Trigonal Cs2Sc2SO3 from first principles

This crystal was derived from CsAlO2 (Fd-3m) by replacing 25% of the O by S in an ordered pattern, then replacing Al by Sc.

Structure relaxed by PBE in the program ABINIT. Also run on that structure: the hybrid HSE06 (VASP). Relaxed separately: the machine-learned potential SevenNet-0 and PW91 (VASP).

Computing times, on virtual CPUs of a shared server
Method | k-points | One run
PBE (ABINIT) | 6×6×6 | 3.4 min on 16 CPUs
PW91 (VASP) | 6×6×6 | not given
HSE06 (VASP) | 3×3×3 | not given
SevenNet-0 | n/a | under 1 s on 1 CPU
One run is the wall time to compute the 8-atom cell from scratch, at fixed geometry with those k-points, plus any analysis of its bands, orbitals and charges, which differs between methods.

A machine-learned potential finds that this structure, once disturbed, distorts and gains at least 49 meV per atom. The formation energy's elemental references include the S8 molecule.

{"space_group": "R-3m (No. 166, hexagonal axes)", "abc_angstrom": [6.329, 6.329, 19.083], "angles": [90, 90, 120], "sites": [["S", "3a", 0, 0, 0], ["O", "9d", 0, 0.5, 0.5], ["Sc", "6c", 0, 0, 0.1334], ["Cs", "6c", 0, 0, 0.3963]]}

Property | Method and value
Band gap (eV) | PBE gives 2.98, HSE06 gives 4.05, PW91 gives 2.99
Formation energy (eV/atom) | PBE gives −2.429, SevenNet-0 gives −2.460, PW91 gives −2.506
Volume per atom (Å³) | PBE gives 27.58, SevenNet-0 gives 27.61, PW91 gives 27.67
Bulk modulus (GPa) | SevenNet-0 gives 47
Harmonic-mean electron mass (m_e) | PW91 gives 0.410
Shear modulus (GPa) | SevenNet-0 gives 10
Debye temperature from elasticity (K) | SevenNet-0 gives 190
Highest TO phonon at Γ (cm⁻¹) | SevenNet-0 gives 789

In PBE the gap is nearly direct; the valence edge is mainly S p and O p; the conduction edge is mainly Cs s.

At 0 K, local-orbital LDA in the program CP2K finds it unstable, with imaginary vibration at the zone centre (down to 159i cm⁻¹).